Relaxed structures: Rb2DyCuCl6

In Rb2DyCuCl6, every Dy atom was replaced by Y, In or Bi. Each began in the structure of Rb2DyCuCl6, and the atoms and the lattice relaxed within its symmetry.

Rb2YCuCl6 (Fm-3m), unstable to distortion according to a learned potential, relaxed in PBEsol (VASP):
{"group": "Fm-3m", "cell": {"a": 10.167}, "sites": [["Cl", "24e", 0, 0, 0.256], ["Cu", "4b", 0, 0, 0.5], ["Rb", "8c", 0.25, 0.25, 0.25], ["Y", "4a", 0, 0, 0]]}

Rb2InCuCl6 (Fm-3m), unstable to distortion according to a learned potential, relaxed in PBEsol (VASP):
{"group": "Fm-3m", "cell": {"a": 10.004}, "sites": [["Cl", "24e", 0, 0, 0.2546], ["Cu", "4b", 0, 0, 0.5], ["In", "4a", 0, 0, 0], ["Rb", "8c", 0.25, 0.25, 0.25]]}

Rb2BiCuCl6 (Fm-3m), unstable to distortion according to a learned potential, relaxed in PBEsol (VASP):
{"group": "Fm-3m", "cell": {"a": 10.293}, "sites": [["Bi", "4a", 0, 0, 0], ["Cl", "24e", 0, 0, 0.2626], ["Cu", "4b", 0, 0, 0.5], ["Rb", "8c", 0.25, 0.25, 0.25]]}
